Relaxed structures: SiC

Films of SiC with (110) faces were cut to different thicknesses. Hydrogen caps every broken bond. The in-plane lattice was held at the bulk's, and all atoms relaxed.

The (110) surface of SiC (F-43m), 4.6 Å film, hydrogen-capped, relaxed in LDA (GPAW):
10
Lattice="4.3353 0 0 0 3.0655 0 0 0 18.468" pbc="T T F"
H 4.098 0 6.477
H 1.544 1.533 6.82
Si 3.231 0 7.713
C 2.18 1.533 7.729
C 4.326 0 9.234
Si 1.066 1.533 9.234
C 2.18 1.533 10.739
Si 3.231 0 10.755
H 1.544 1.533 11.648
H 4.098 0 11.991

The (110) surface of SiC (F-43m), 6.1 Å film, hydrogen-capped, relaxed in LDA (GPAW):
12
Lattice="4.3353 0 0 0 3.0655 0 0 0 20.0017" pbc="T T F"
H 4.096 0 6.471
H 1.543 1.533 6.827
Si 3.236 0 7.711
C 2.184 1.533 7.731
C 4.328 0 9.231
Si 1.072 1.533 9.237
Si 3.239 0 10.765
C 2.16 1.533 10.77
C 0.017 0 12.27
Si 1.068 1.533 12.291
H 3.711 0 13.175
H 1.929 1.533 13.531

The (110) surface of SiC (F-43m), 7.7 Å film, hydrogen-capped, relaxed in LDA (GPAW):
14
Lattice="4.3353 0 0 0 3.0655 0 0 0 21.5354" pbc="T T F"
H 4.1 0 6.474
H 1.546 1.533 6.823
Si 3.236 0 7.712
C 2.185 1.533 7.729
C 4.329 0 9.233
Si 1.073 1.533 9.236
Si 3.242 0 10.768
C 2.159 1.533 10.768
C 4.329 0 12.302
Si 1.073 1.533 12.3
Si 3.236 0 13.823
C 2.185 1.533 13.806
H 1.546 1.533 14.713
H 4.1 0 15.062

The (110) surface of SiC (F-43m), 9.2 Å film, hydrogen-capped, relaxed in LDA (GPAW):
16
Lattice="4.3353 0 0 0 3.0655 0 0 0 23.0691" pbc="T T F"
H 4.099 0 6.472
H 1.546 1.533 6.824
Si 3.238 0 7.711
C 2.186 1.533 7.73
C 4.33 0 9.232
Si 1.074 1.533 9.236
Si 3.245 0 10.767
C 2.161 1.533 10.769
C 4.328 0 12.3
Si 1.077 1.533 12.302
Si 3.242 0 13.833
C 2.162 1.533 13.837
C 0.018 0 15.339
Si 1.07 1.533 15.358
H 3.713 0 16.245
H 1.932 1.533 16.597
